Cs2ZrBrCl5 (Cm)

This crystal was modelled from Cs2ZrCl6 (P-3m1) by replacing 16.7% of the Cl by Br in an ordered pattern.

r2SCAN: meta-GGA DFT (our DFT code), gave the structure
HSE06: hybrid DFT (VASP), at the r2SCAN geometry
PBEsol: plane-wave DFT (our DFT code), relaxed for itself

Computing times, on virtual CPUs of a shared AMD EPYC server
Method | k-points | One run
r2SCAN (our DFT code) | 4×4×4 | 80 s on 1 CPU
PBEsol (our DFT code) | 4×4×4 | 36 s on 1 CPU
rMGGAC (VASP) | 4×4×4 | not given
HSE06 (VASP) | 2×2×3 | not given
DD-RSH-CAM (our DFT code) | 2×2×3 | 61 s on 1 CPU
One run is the wall time to compute the 9-atom cell from scratch, at fixed geometry with those k-points, plus any analysis of its bands, orbitals and charges, which differs between methods. One run of DD-RSH-CAM (our DFT code) leaves out the run for its permittivity.

The formation energy's elemental references include the Br2 molecule.

The crystal is monoclinic (Cm). Its primitive cell in fractional coordinates:
a, b, c = 7.419, 7.397, 6.126 Å; α, β, γ = 90°, 90.54°, 119.9°
Br 0.3336 0.1668 0.7618
Cl 0.6775 0.8388 0.229
Cl 0.8391 0.1582 0.7711
Cl 0.1566 0.8381 0.2314
Cl 0.8391 0.6809 0.7711
Cl 0.1566 0.3185 0.2314
Zr 0.9946 0.9973 0.0047
Cs 0.6726 0.3363 0.2634
Cs 0.3302 0.6651 0.7361

Zr has 1 Br at 2.65 and 5 Cl at 2.47 to 2.48 Å.

Property | Method and value
Band gap (eV) | r2SCAN gives 3.70, HSE06 gives 4.56, PBEsol gives 3.26
Formation energy (eV/atom) | r2SCAN gives −2.275, PBEsol gives −2.030
Volume per atom (Å³) | r2SCAN gives 32.38, PBEsol gives 31.05
Mean static permittivity | r2SCAN gives 7.3, PBEsol gives 8.4
Bulk modulus (GPa) | PBEsol gives 12
Long-wavelength refractive index | r2SCAN gives 1.72, PBEsol gives 1.81

In r2SCAN the gap is nearly direct; the valence edge is mainly Br p and Cl p; the conduction edge is mainly Zr d. The hybrid DD-RSH-CAM in our DFT code disagrees on the band gap, giving 6.37 eV.

At 0 K, r2SCAN finds no imaginary vibration at the zone centre.